Relaxed structures: Sn7Ge2Si7

One point defect at a time was put into Sn7Ge2Si7: Sn-on-Ge antisite; Sn vacancy (site 1 of 5). The perfect cell has 32 atoms. Its lattice was held, and the atoms relaxed.

Sn7Ge2Si7 (P2), relaxed in r2SCAN (our DFT code):
{"group": "P2", "cell": {"a": 5.956, "b": 5.987, "c": 11.892, "beta": 90.48}, "sites": [["Ge", "2e", 0.0195, 0.9912, 0.746], ["Si", "1c", 0.5, 0.9745, 0], ["Si", "2e", 0.2345, 0.757, 0.372], ["Si", "2e", 0.2415, 0.2418, 0.6279], ["Si", "2e", 0.259, 0.7709, 0.8741], ["Sn", "1a", 0, 0.5306, 0], ["Sn", "1b", 0, 0.4943, 0.5], ["Sn", "1d", 0.5, 0.0031, 0.5], ["Sn", "2e", 0.2512, 0.2269, 0.1248], ["Sn", "2e", 0.4899, 0.5109, 0.7454]]}

Sn7Ge2Si7 (P2), relaxed in PBEsol (our DFT code):
{"group": "P2", "cell": {"a": 5.938, "b": 5.967, "c": 11.856, "beta": 90.51}, "sites": [["Ge", "2e", 0.0202, 0.9912, 0.7459], ["Si", "1c", 0.5, 0.9743, 0], ["Si", "2e", 0.234, 0.7572, 0.372], ["Si", "2e", 0.242, 0.2419, 0.6279], ["Si", "2e", 0.2595, 0.7709, 0.874], ["Sn", "1a", 0, 0.5316, 0], ["Sn", "1b", 0, 0.4943, 0.5], ["Sn", "1d", 0.5, 0.0028, 0.5], ["Sn", "2e", 0.2507, 0.2263, 0.1247], ["Sn", "2e", 0.4905, 0.5112, 0.7453]]}

Sn7Ge2Si7 (P2), relaxed in LDA (CP2K):
{"group": "P2", "cell": {"a": 5.862, "b": 5.88, "c": 11.706, "beta": 90.41}, "sites": [["Ge", "2e", 0.0183, 0.9917, 0.7461], ["Si", "1c", 0.5, 0.9761, 0], ["Si", "2e", 0.2354, 0.7565, 0.3723], ["Si", "2e", 0.2422, 0.2425, 0.6277], ["Si", "2e", 0.258, 0.7697, 0.8742], ["Sn", "1a", 0, 0.5279, 0], ["Sn", "1b", 0, 0.4942, 0.5], ["Sn", "1d", 0.5, 0.0029, 0.5], ["Sn", "2e", 0.2514, 0.2287, 0.1252], ["Sn", "2e", 0.4904, 0.5104, 0.7457]]}

A neutral Sn-on-Ge antisite in Sn7Ge2Si7 (P2), 32-atom cell, relaxed in r2SCAN (our DFT code):
32
Lattice="5.9559 5.9866 -0.0247 5.9559 -5.9866 -0.0247 -5.9066 0 -11.867" pbc="T T T"
Sn 0.053 -2.84 -11.87
Si -2.971 -0.162 -11.851
Si 3.082 -0.155 -11.868
Sn 0.052 3.199 -11.87
Sn 1.516 -4.648 -10.368
Si -1.511 -1.385 -10.405
Si 4.491 -1.358 -10.365
Sn 1.553 1.362 -10.435
Sn 3.075 -2.928 -8.879
Ge -0.082 -0.053 -8.93
Sn 3.072 3.055 -8.875
Ge 5.88 -0.055 -8.835
Si 1.405 -1.432 -7.525
Si -1.387 1.427 -7.506
Si 4.538 1.454 -7.466
Si 1.438 4.524 -7.451
Sn 0.021 -2.985 -5.978
Sn -2.917 0.02 -5.958
Sn 2.96 0.02 -5.986
Sn 0.021 2.925 -5.971
Si 4.5 -1.518 -4.531
Si 7.482 1.53 -4.549
Si 1.449 1.447 -4.424
Si 4.581 4.537 -4.436
Sn 2.927 -2.921 -3.039
Ge 0.126 -0.051 -3.022
Sn 6.084 -0.047 -3.049
Sn 2.936 3.054 -3.038
Sn 4.469 -4.627 -1.512
Si 1.536 -1.367 -1.508
Si 7.587 -1.431 -1.435
Sn 4.393 1.408 -1.41

A neutral Sn-on-Ge antisite in Sn7Ge2Si7 (P2), 32-atom cell, relaxed in PBEsol (our DFT code):
32
Lattice="5.9384 5.9667 -0.0266 5.9384 -5.9667 -0.0266 -5.8853 0 -11.8297" pbc="T T T"
Sn 0.058 -2.826 -11.836
Si -2.961 -0.164 -11.814
Si 3.08 -0.154 -11.833
Sn 0.056 3.195 -11.835
Si -1.507 -1.382 -10.374
Sn 1.55 1.355 -10.408
Sn 1.511 -4.637 -10.338
Si 4.479 -1.353 -10.332
Sn 3.065 -2.918 -8.852
Ge -0.083 -0.052 -8.907
Ge 5.862 -0.055 -8.805
Sn 3.062 3.046 -8.848
Si 1.4 -1.426 -7.505
Si -1.384 1.422 -7.485
Si 4.523 1.45 -7.443
Si 1.435 4.508 -7.427
Sn 0.021 -2.973 -5.961
Sn 2.951 0.019 -5.97
Sn 0.022 2.914 -5.953
Sn -2.905 0.018 -5.939
Si 4.491 -1.512 -4.52
Si 7.464 1.526 -4.54
Si 1.449 1.443 -4.412
Si 4.572 4.523 -4.423
Sn 2.923 -2.91 -3.03
Ge 0.131 -0.05 -3.014
Sn 6.072 -0.047 -3.042
Sn 2.932 3.044 -3.033
Sn 4.46 -4.615 -1.509
Si 1.534 -1.362 -1.506
Si 7.57 -1.427 -1.434
Sn 4.381 1.399 -1.404

A neutral Sn-on-Ge antisite in Sn7Ge2Si7 (P2), 32-atom cell, relaxed in LDA (CP2K):
32
Lattice="5.8619 5.8803 -0.021 5.8619 -5.8803 -0.021 -5.8199 0 -11.6848" pbc="T T T"
Sn 0.046 -2.805 -11.685
Si -2.927 -0.149 -11.67
Si 3.022 -0.141 -11.684
Sn 0.045 3.127 -11.686
Sn 1.523 1.349 -10.265
Sn 1.489 -4.556 -10.205
Si -1.486 -1.366 -10.243
Si 4.416 -1.342 -10.205
Ge -0.078 -0.049 -8.789
Sn 3.018 -2.881 -8.742
Ge 5.789 -0.052 -8.699
Sn 3.017 2.998 -8.738
Si 1.386 -1.411 -7.4
Si -1.374 1.407 -7.385
Si 4.459 1.432 -7.345
Si 1.416 4.441 -7.332
Sn 0.017 -2.934 -5.882
Sn -2.876 0.019 -5.865
Sn 2.912 0.019 -5.89
Sn 0.017 2.875 -5.876
Si 4.425 -1.491 -4.456
Si 7.361 1.501 -4.47
Si 1.428 1.425 -4.357
Si 4.5 4.453 -4.367
Sn 2.884 -2.874 -2.985
Ge 0.116 -0.048 -2.973
Sn 5.978 -0.043 -2.994
Sn 2.889 2.996 -2.985
Sn 4.398 -4.535 -1.488
Si 1.507 -1.35 -1.484
Si 7.455 -1.409 -1.415
Sn 4.327 1.392 -1.397
